Relaxed structures: Ge4S2SeTe

Hydrostatic pressure was applied to Ge4S2SeTe. The atoms and the lattice relaxed at each pressure.

Ge4S2SeTe (Cm), relaxed in PBEsol (our DFT code):
{"group": "Cm", "cell": {"a": 7.015, "b": 3.915, "c": 12.944, "beta": 101.55}, "sites": [["Ge", "2a", 0.0071, 0.5, 0.5124], ["Ge", "2a", 0.0082, 0, 0.9968], ["Ge", "2a", 0.2451, 0.5, 0.2276], ["Ge", "2a", 0.2631, 0, 0.7649], ["S", "2a", 0.0902, 0.5, 0.8854], ["S", "2a", 0.334, 0, 0.1177], ["Se", "2a", 0.3489, 0.5, 0.6423], ["Te", "2a", 0.0984, 0, 0.3738]]}

Ge4S2SeTe (Cm), relaxed in LDA (VASP):
{"group": "Cm", "cell": {"a": 6.934, "b": 3.896, "c": 12.874, "beta": 101.23}, "sites": [["Ge", "2a", 0.0054, 0.5, 0.513], ["Ge", "2a", 0.006, 0, 0.997], ["Ge", "2a", 0.2436, 0.5, 0.2276], ["Ge", "2a", 0.2606, 0, 0.7653], ["S", "2a", 0.0925, 0.5, 0.8851], ["S", "2a", 0.3366, 0, 0.1171], ["Se", "2a", 0.3508, 0.5, 0.6425], ["Te", "2a", 0.0995, 0, 0.3735]]}

Ge4S2SeTe (Cm), relaxed in r2SCAN (our DFT code) (doubtful: it relaxed to a cell whose proportions differ from the given one's by over 8%):
{"group": "Cm", "cell": {"a": 7.677, "b": 3.918, "c": 13.197, "beta": 105.86}, "sites": [["Ge", "2a", 0.0163, 0, 0.995], ["Ge", "2a", 0.0223, 0.5, 0.5082], ["Ge", "2a", 0.2549, 0.5, 0.2272], ["Ge", "2a", 0.2749, 0, 0.7612], ["S", "2a", 0.0764, 0.5, 0.8882], ["S", "2a", 0.3171, 0, 0.1215], ["Se", "2a", 0.3402, 0.5, 0.6441], ["Te", "2a", 0.093, 0, 0.3755]]}

Ge4S2SeTe (Cm), at 0.5 GPa, relaxed in PBEsol (our DFT code):
{"group": "Cm", "cell": {"a": 6.973, "b": 3.906, "c": 12.905, "beta": 101.38}, "sites": [["Ge", "2a", 0.0062, 0.5, 0.5126], ["Ge", "2a", 0.0073, 0, 0.997], ["Ge", "2a", 0.2444, 0.5, 0.2276], ["Ge", "2a", 0.262, 0, 0.7652], ["S", "2a", 0.0912, 0.5, 0.8853], ["S", "2a", 0.3352, 0, 0.1174], ["Se", "2a", 0.3497, 0.5, 0.6424], ["Te", "2a", 0.0989, 0, 0.3736]]}

Ge4S2SeTe (Cm), at 0.5 GPa, relaxed in LDA (VASP):
{"group": "Cm", "cell": {"a": 6.902, "b": 3.889, "c": 12.838, "beta": 101.09}, "sites": [["Ge", "2a", 0.0049, 0.5, 0.5132], ["Ge", "2a", 0.0051, 0, 0.9972], ["Ge", "2a", 0.2432, 0.5, 0.2276], ["Ge", "2a", 0.2599, 0, 0.7657], ["S", "2a", 0.0932, 0.5, 0.885], ["S", "2a", 0.3375, 0, 0.1166], ["Se", "2a", 0.3512, 0.5, 0.6424], ["Te", "2a", 0.1, 0, 0.3733]]}

Ge4S2SeTe (Cm), at 0.5 GPa, relaxed in r2SCAN (our DFT code):
{"group": "Cm", "cell": {"a": 7.529, "b": 3.917, "c": 13.121, "beta": 104.95}, "sites": [["Ge", "2a", 0.0153, 0, 0.9953], ["Ge", "2a", 0.0197, 0.5, 0.5088], ["Ge", "2a", 0.2535, 0.5, 0.2274], ["Ge", "2a", 0.2732, 0, 0.7617], ["S", "2a", 0.0783, 0.5, 0.8878], ["S", "2a", 0.3196, 0, 0.121], ["Se", "2a", 0.3414, 0.5, 0.6437], ["Te", "2a", 0.094, 0, 0.3753]]}

Ge4S2SeTe (Cm), at 1 GPa, relaxed in PBEsol (our DFT code):
{"group": "Cm", "cell": {"a": 6.934, "b": 3.897, "c": 12.87, "beta": 101.23}, "sites": [["Ge", "2a", 0.0053, 0.5, 0.5129], ["Ge", "2a", 0.0062, 0, 0.9971], ["Ge", "2a", 0.2436, 0.5, 0.2276], ["Ge", "2a", 0.261, 0, 0.7656], ["S", "2a", 0.0924, 0.5, 0.8851], ["S", "2a", 0.3364, 0, 0.117], ["Se", "2a", 0.3505, 0.5, 0.6423], ["Te", "2a", 0.0995, 0, 0.3734]]}

Ge4S2SeTe (Cm), at 1 GPa, relaxed in LDA (VASP):
{"group": "Cm", "cell": {"a": 6.864, "b": 3.882, "c": 12.807, "beta": 100.94}, "sites": [["Ge", "2a", 0.004, 0.5, 0.5135], ["Ge", "2a", 0.0042, 0, 0.9973], ["Ge", "2a", 0.2423, 0.5, 0.2276], ["Ge", "2a", 0.2589, 0, 0.766], ["S", "2a", 0.0944, 0.5, 0.8848], ["S", "2a", 0.3386, 0, 0.1163], ["Se", "2a", 0.3521, 0.5, 0.6424], ["Te", "2a", 0.1005, 0, 0.3731]]}

Ge4S2SeTe (Cm), at 1 GPa, relaxed in r2SCAN (our DFT code):
{"group": "Cm", "cell": {"a": 7.419, "b": 3.913, "c": 13.059, "beta": 104.3}, "sites": [["Ge", "2a", 0.0144, 0, 0.9956], ["Ge", "2a", 0.0178, 0.5, 0.5094], ["Ge", "2a", 0.2523, 0.5, 0.2276], ["Ge", "2a", 0.2718, 0, 0.7621], ["S", "2a", 0.0799, 0.5, 0.8874], ["S", "2a", 0.3216, 0, 0.1205], ["Se", "2a", 0.3425, 0.5, 0.6435], ["Te", "2a", 0.0948, 0, 0.3751]]}

Ge4S2SeTe (Cm), at 1.5 GPa, relaxed in PBEsol (our DFT code):
{"group": "Cm", "cell": {"a": 6.904, "b": 3.889, "c": 12.834, "beta": 101.14}, "sites": [["Ge", "2a", 0.0047, 0.5, 0.513], ["Ge", "2a", 0.0053, 0, 0.9972], ["Ge", "2a", 0.243, 0.5, 0.2275], ["Ge", "2a", 0.2601, 0, 0.7658], ["S", "2a", 0.0933, 0.5, 0.8851], ["S", "2a", 0.3373, 0, 0.1168], ["Se", "2a", 0.3512, 0.5, 0.6424], ["Te", "2a", 0.1, 0, 0.3732]]}

Ge4S2SeTe (Cm), at 1.5 GPa, relaxed in LDA (VASP):
{"group": "Cm", "cell": {"a": 6.833, "b": 3.874, "c": 12.776, "beta": 100.83}, "sites": [["Ge", "2a", 0.0032, 0.5, 0.5138], ["Ge", "2a", 0.0033, 0, 0.9975], ["Ge", "2a", 0.2416, 0.5, 0.2277], ["Ge", "2a", 0.258, 0, 0.7663], ["S", "2a", 0.0954, 0.5, 0.8846], ["S", "2a", 0.3396, 0, 0.1159], ["Se", "2a", 0.3529, 0.5, 0.6423], ["Te", "2a", 0.101, 0, 0.3729]]}

Ge4S2SeTe (Cm), at 1.5 GPa, relaxed in r2SCAN (our DFT code):
{"group": "Cm", "cell": {"a": 7.332, "b": 3.908, "c": 13.007, "beta": 103.8}, "sites": [["Ge", "2a", 0.0136, 0, 0.9957], ["Ge", "2a", 0.0161, 0.5, 0.5098], ["Ge", "2a", 0.2514, 0.5, 0.2277], ["Ge", "2a", 0.2705, 0, 0.7625], ["S", "2a", 0.0812, 0.5, 0.8871], ["S", "2a", 0.3233, 0, 0.1201], ["Se", "2a", 0.3433, 0.5, 0.6433], ["Te", "2a", 0.0955, 0, 0.3749]]}

Ge4S2SeTe (Cm), at 2 GPa, relaxed in PBEsol (our DFT code):
{"group": "Cm", "cell": {"a": 6.867, "b": 3.881, "c": 12.803, "beta": 101.0}, "sites": [["Ge", "2a", 0.0039, 0.5, 0.5133], ["Ge", "2a", 0.0043, 0, 0.9973], ["Ge", "2a", 0.2422, 0.5, 0.2275], ["Ge", "2a", 0.259, 0, 0.7661], ["S", "2a", 0.0944, 0.5, 0.8849], ["S", "2a", 0.3385, 0, 0.1164], ["Se", "2a", 0.3522, 0.5, 0.6424], ["Te", "2a", 0.1006, 0, 0.373]]}

Ge4S2SeTe (Cm), at 2 GPa, relaxed in LDA (VASP):
{"group": "Cm", "cell": {"a": 6.807, "b": 3.867, "c": 12.74, "beta": 100.74}, "sites": [["Ge", "2a", 0.0026, 0, 0.9976], ["Ge", "2a", 0.0027, 0.5, 0.5141], ["Ge", "2a", 0.241, 0.5, 0.2278], ["Ge", "2a", 0.2574, 0, 0.7667], ["S", "2a", 0.0962, 0.5, 0.8843], ["S", "2a", 0.3404, 0, 0.1155], ["Se", "2a", 0.3534, 0.5, 0.6423], ["Te", "2a", 0.1013, 0, 0.3727]]}

Ge4S2SeTe (Cm), at 2 GPa, relaxed in r2SCAN (our DFT code):
{"group": "Cm", "cell": {"a": 7.262, "b": 3.903, "c": 12.962, "beta": 103.42}, "sites": [["Ge", "2a", 0.0127, 0, 0.9959], ["Ge", "2a", 0.0148, 0.5, 0.5102], ["Ge", "2a", 0.2506, 0.5, 0.2277], ["Ge", "2a", 0.2694, 0, 0.7629], ["S", "2a", 0.0824, 0.5, 0.8868], ["S", "2a", 0.3248, 0, 0.1197], ["Se", "2a", 0.3442, 0.5, 0.6431], ["Te", "2a", 0.0961, 0, 0.3747]]}
